Crystal record: Cs3CoF5 (P4/mbm)

The starting structure is that of Cs3PdF5 (P4/mbm), with Pd replaced by Co.

Method
VASP relaxed the atoms and the lattice in PBE+U, with PBE PAW potentials (F, Co, Cs_sv), a 520 eV cutoff, Gaussian smearing of 0.05 eV, U = 3.32 eV on Co d and 3×3×4 k-points along the computed cell's own vectors. r2SCAN was run once at that geometry, with no U, from the same starting spins. The spins are collinear and spin–orbit coupling is left out, so no moment has an orbital part. An atom's moment is the part within a sphere round it, so the atoms' moments needn't add up to the cell's. In a test, such moments on V to Ni lay typically 0.2 to 0.4 μB from measured ordered moments. In a test, a search of spin orders like the one below ended with antiparallel spins for three in four known antiferromagnets, and with parallel ones for seven in eight ferromagnets.

Computing times, on virtual CPUs of a shared server
Method | k-points | Work | Runs | Total CPU time
PBE+U (VASP) | 3×3×4 | 1 cell of 18 atoms, relaxed | 4 | 80 min
r2SCAN (VASP) | 3×3×4 | 1 cell of 18 atoms, fixed geometry | 1 | 55 min
A total includes any relaxation, mostly from another method's geometry, and further runs for band edges, spin states, other properties or references, whose cells and meshes can differ.

The PBE+U formation energy is against the pure elements, each relaxed by the same method but with no U on Co. It includes the fitted corrections of Wang et al. (2021) that the Materials Project uses: −0.462 eV for each F and −1.638 eV for each Co. In a test on known compounds, such values lay typically 0.05 eV per atom from measured enthalpies, and over 0.18 in one case of ten. It doesn't show whether the crystal is stable against other compounds.

Structure
The crystal is tetragonal (P4/mbm). Its 18-atom cell in fractional coordinates:
a, b, c = 8.013, 8.013, 6.752 Å; α, β, γ = 90°, 90°, 90°
F 0 0 0.5
F 0.5 0.5 0.5
F 0.1228 0.6228 0.1981
F 0.8772 0.3772 0.8019
F 0.8772 0.3772 0.1981
F 0.6228 0.8772 0.1981
F 0.6228 0.8772 0.8019
F 0.1228 0.6228 0.8019
F 0.3772 0.1228 0.8019
F 0.3772 0.1228 0.1981
Co 0.5 0 0
Co 0 0.5 0
Cs 0.679 0.179 0.5
Cs 0.321 0.821 0.5
Cs 0.179 0.321 0.5
Cs 0.821 0.679 0.5
Cs 0 0 0
Cs 0.5 0.5 0

Spin moments in μB, in the same order of atoms:
PBE+U: 0.00 0.00 0.05 0.05 0.05 0.05 0.05 0.05 0.05 0.05 2.73 2.73 0.00 0.00 0.00 0.00 0.00 0.00
r2SCAN: 0.00 0.00 0.07 0.07 0.07 0.07 0.07 0.07 0.07 0.07 2.70 2.70 0.00 0.00 0.00 0.00 0.00 0.00

Results
Net spin moment of the 18-atom cell: PBE+U gives 6.00 μB, r2SCAN gives 6.00 μB
Formation energy: PBE+U gives −2.699 eV/atom
Volume: PBE+U gives 24.09 Å³ per atom

In PBE+U the state given has parallel spins, and a gap at the computed k-points. Its spins started with sizes of 4 μB on Co. The crystal was first relaxed from a start with parallel spins, and one other pattern of signs was then tried at that geometry. The first state is the one given. The other had antiparallel spins that cancel, and lay within 1 meV per atom of Co of it, above or below. So small a difference leaves the true order open. The relaxation kept the symmetry of the atoms and their starting spins. Any distortions of under 0.02 Å were then averaged out.